Relaxed structures: Ti2V3MoN6

Hydrostatic pressure was applied to Ti2V3MoN6. The atoms and the lattice relaxed at each pressure.

Ti2V3MoN6 (P3m1), at 5 GPa, relaxed in PBE (Quantum ESPRESSO):
{"group": "P3m1", "cell": {"a": 2.93, "c": 14.674}, "sites": [["Mo", "1a", 0, 0, 0.498], ["N", "1a", 0, 0, 0.2473], ["N", "1a", 0, 0, 0.7507], ["N", "1b", "1/3", "2/3", 0.4058], ["N", "1b", "1/3", "2/3", 0.9187], ["N", "1c", "2/3", "1/3", 0.0875], ["N", "1c", "2/3", "1/3", 0.5902], ["Ti", "1a", 0, 0, 0.0037], ["Ti", "1c", "2/3", "1/3", 0.8332], ["V", "1b", "1/3", "2/3", 0.1673], ["V", "1b", "1/3", "2/3", 0.6747], ["V", "1c", "2/3", "1/3", 0.323]]}

Ti2V3MoN6 (P3m1), at 10 GPa, relaxed in PBE (Quantum ESPRESSO):
{"group": "P3m1", "cell": {"a": 2.915, "c": 14.605}, "sites": [["Mo", "1a", 0, 0, 0.498], ["N", "1a", 0, 0, 0.2472], ["N", "1a", 0, 0, 0.7508], ["N", "1b", "1/3", "2/3", 0.4056], ["N", "1b", "1/3", "2/3", 0.9187], ["N", "1c", "2/3", "1/3", 0.0875], ["N", "1c", "2/3", "1/3", 0.5903], ["Ti", "1a", 0, 0, 0.0036], ["Ti", "1c", "2/3", "1/3", 0.8333], ["V", "1b", "1/3", "2/3", 0.1672], ["V", "1b", "1/3", "2/3", 0.6747], ["V", "1c", "2/3", "1/3", 0.323]]}

Ti2V3MoN6 (P3m1), at 15 GPa, relaxed in PBE (Quantum ESPRESSO):
{"group": "P3m1", "cell": {"a": 2.901, "c": 14.54}, "sites": [["Mo", "1a", 0, 0, 0.498], ["N", "1a", 0, 0, 0.2471], ["N", "1a", 0, 0, 0.7509], ["N", "1b", "1/3", "2/3", 0.4055], ["N", "1b", "1/3", "2/3", 0.9187], ["N", "1c", "2/3", "1/3", 0.0875], ["N", "1c", "2/3", "1/3", 0.5905], ["Ti", "1a", 0, 0, 0.0036], ["Ti", "1c", "2/3", "1/3", 0.8333], ["V", "1b", "1/3", "2/3", 0.1672], ["V", "1b", "1/3", "2/3", 0.6747], ["V", "1c", "2/3", "1/3", 0.323]]}
